Relaxed structures: Zr3AgZn2

One point defect at a time was put into Zr3AgZn2: Zn vacancy; Zr vacancy (8-fold site); Ag-on-Zr antisite (13-fold site). The perfect cell has 24 atoms. Its lattice was held, and the atoms relaxed.

Zr3AgZn2 (P4/mmm), relaxed in r2SCAN:
{"group": "P4/mmm", "cell": {"a": 3.286, "c": 10.518}, "sites": [["Ag", "1d", 0.5, 0.5, 0.5], ["Zn", "2h", 0.5, 0.5, 0.1623], ["Zr", "1a", 0, 0, 0], ["Zr", "2g", 0, 0, 0.3213]]}

Zr3AgZn2 (P4/mmm), relaxed in PBEsol:
{"group": "P4/mmm", "cell": {"a": 3.243, "c": 10.479}, "sites": [["Ag", "1d", 0.5, 0.5, 0.5], ["Zn", "2h", 0.5, 0.5, 0.1624], ["Zr", "1a", 0, 0, 0], ["Zr", "2g", 0, 0, 0.3218]]}

A neutral Zn vacancy in Zr3AgZn2 (P4/mmm), 24-atom cell, relaxed in r2SCAN:
{"group": "I4mm", "cell": {"a": 6.571, "c": 21.035}, "sites": [["Ag", "2a", 0, 0, 0.4985], ["Ag", "2a", 0, 0, 0.9983], ["Ag", "4b", 0, 0.5, 0.4978], ["Zn", "2a", 0, 0, 0.1695], ["Zn", "2a", 0, 0, 0.6729], ["Zn", "2a", 0, 0, 0.8296], ["Zn", "4b", 0, 0.5, 0.1706], ["Zn", "4b", 0, 0.5, 0.3308], ["Zr", "8c", 0.244, 0.244, 0.2526], ["Zr", "8c", 0.2469, 0.2469, 0.4077], ["Zr", "8c", 0.2495, 0.2495, 0.5901]]}

A neutral Zn vacancy in Zr3AgZn2 (P4/mmm), 24-atom cell, relaxed in PBEsol:
{"group": "I4mm", "cell": {"a": 6.486, "c": 20.958}, "sites": [["Ag", "2a", 0, 0, 0.4984], ["Ag", "2a", 0, 0, 0.9972], ["Ag", "4b", 0, 0.5, 0.4976], ["Zn", "2a", 0, 0, 0.1695], ["Zn", "2a", 0, 0, 0.6735], ["Zn", "2a", 0, 0, 0.8296], ["Zn", "4b", 0, 0.5, 0.1709], ["Zn", "4b", 0, 0.5, 0.3309], ["Zr", "8c", 0.2434, 0.2434, 0.253], ["Zr", "8c", 0.246, 0.246, 0.4077], ["Zr", "8c", 0.2494, 0.2494, 0.5897]]}

A neutral Zr vacancy (8-fold site) in Zr3AgZn2 (P4/mmm), 24-atom cell, relaxed in r2SCAN:
{"group": "I4/mmm", "cell": {"a": 6.571, "c": 21.035}, "sites": [["Ag", "8f", 0.25, 0.25, 0.25], ["Zn", "16m", 0.2301, 0.2301, 0.0751], ["Zr", "2b", 0, 0, 0.5], ["Zr", "4c", 0, 0.5, 0], ["Zr", "4e", 0, 0, 0.1623], ["Zr", "4e", 0, 0, 0.3467], ["Zr", "8g", 0, 0.5, 0.157]]}

A neutral Zr vacancy (8-fold site) in Zr3AgZn2 (P4/mmm), 24-atom cell, relaxed in PBEsol:
{"group": "I4/mmm", "cell": {"a": 6.486, "c": 20.958}, "sites": [["Ag", "8f", 0.25, 0.25, 0.25], ["Zn", "16m", 0.2233, 0.2233, 0.0731], ["Zr", "2b", 0, 0, 0.5], ["Zr", "4c", 0, 0.5, 0], ["Zr", "4e", 0, 0, 0.1638], ["Zr", "4e", 0, 0, 0.3487], ["Zr", "8g", 0, 0.5, 0.1569]]}

A neutral Ag-on-Zr antisite (13-fold site) in Zr3AgZn2 (P4/mmm), 24-atom cell, relaxed in r2SCAN:
{"group": "I4mm", "cell": {"a": 6.571, "c": 21.035}, "sites": [["Ag", "2a", 0, 0, 0.1682], ["Ag", "8c", 0.2428, 0.2428, 0.7473], ["Zn", "8c", 0.2303, 0.2303, 0.0835], ["Zn", "8c", 0.2422, 0.2422, 0.4189], ["Zr", "2a", 0, 0, 0.3327], ["Zr", "2a", 0, 0, 0.5043], ["Zr", "2a", 0, 0, 0.6546], ["Zr", "2a", 0, 0, 0.839], ["Zr", "2a", 0, 0, 0.9966], ["Zr", "4b", 0, 0.5, 0.0023], ["Zr", "4b", 0, 0.5, 0.1601], ["Zr", "4b", 0, 0.5, 0.3404]]}

A neutral Ag-on-Zr antisite (13-fold site) in Zr3AgZn2 (P4/mmm), 24-atom cell, relaxed in PBEsol:
{"group": "I4mm", "cell": {"a": 6.486, "c": 20.958}, "sites": [["Ag", "2a", 0, 0, 0.1719], ["Ag", "8c", 0.2377, 0.2377, 0.7471], ["Zn", "8c", 0.2238, 0.2238, 0.0838], ["Zn", "8c", 0.2356, 0.2356, 0.4191], ["Zr", "2a", 0, 0, 0.3295], ["Zr", "2a", 0, 0, 0.5069], ["Zr", "2a", 0, 0, 0.6528], ["Zr", "2a", 0, 0, 0.8402], ["Zr", "2a", 0, 0, 0.9933], ["Zr", "4b", 0, 0.5, 0.0026], ["Zr", "4b", 0, 0.5, 0.1598], ["Zr", "4b", 0, 0.5, 0.3403]]}
